Computed properties of NiCuH6 (R-3)

This crystal was built from NiCuF6 (R-3) by replacing F by H.

Method
The geometry is from r2SCAN (VASP, 520 eV cutoff) under symmetry constraints. Single-point runs followed with RPA@r2SCAN (VASP). Values from PBEsol (Quantum ESPRESSO) follow a separate relaxation.

Computing times, on virtual CPUs of a shared Intel Xeon server
Method | k-points | One run
r2SCAN (VASP) | 9×9×9 | not given
r2SCAN (GPAW) | 9×9×9 | 2.5 min on 6 CPUs
PBEsol (Quantum ESPRESSO) | 9×9×9 | not given
HSE06 (VASP) | 8×8×8 | not given
RPA@r2SCAN (VASP) | n/a | not given
PBEsol+DMFT (w2dynamics) | 10×10×10 | not given
One run is the wall time to compute the 8-atom cell from scratch, at fixed geometry with those k-points, plus any analysis of its bands, orbitals and charges, which differs between methods. HSE06 (VASP) takes its exact exchange from every second k-point along each axis. The RPA's time for a cell covers about twenty starts of its program, on the primitive cell and several k-meshes, which count as one run. DMFT's k-points and times are for primitive cells, which can have fewer atoms, and one run covers its bands and all the iterations of its loop.

The properties listed below are for a state with no moment on Ni. The RPA's numerical error is about 5 meV per atom in a crystal with a clear gap and 15 in one without (40 in a magnetic metal), or at times three times that, so it doesn't resolve smaller differences. Its formation energies count from magnetic elements whose own energies can be 0.1 to 0.2 eV per atom off. The density of states is a broadened average over interpolated bands, and can be 20% or more from the value at the Fermi level itself.

Structure
The crystal is trigonal (R-3). Its primitive cell in fractional coordinates:
a, b, c = 4.305, 4.305, 4.305 Å; α, β, γ = 59.06°, 59.06°, 59.06°
H 0.1506 0.3645 0.7441
H 0.8494 0.6355 0.2559
H 0.3645 0.7441 0.1506
H 0.6355 0.2559 0.8494
H 0.7441 0.1506 0.3645
H 0.2559 0.8494 0.6355
Ni 0.5 0.5 0.5
Cu 0 0 0

Stability
In r2SCAN it is unstable against its elements.

Properties
Formation energy (eV/atom): r2SCAN gives 0.308, PBEsol gives 0.245, RPA@r2SCAN gives 0.465
Volume per atom (Å³): r2SCAN gives 6.90, PBEsol gives 6.39
Density of states at E_F (states/eV per atom): r2SCAN gives 0.14, PBEsol gives 0.14

It has no band gap in r2SCAN. It has none in HSE06 either. Dynamical mean-field theory (PBEsol+DMFT in w2dynamics; U = 8.9 eV and J = 0.93 eV on Ni d) describes the paramagnet at 600 K. Such results depend on U and J. The paramagnet is a Fermi liquid. It has a mass enhancement of 1.0 and no large unscreened d moment.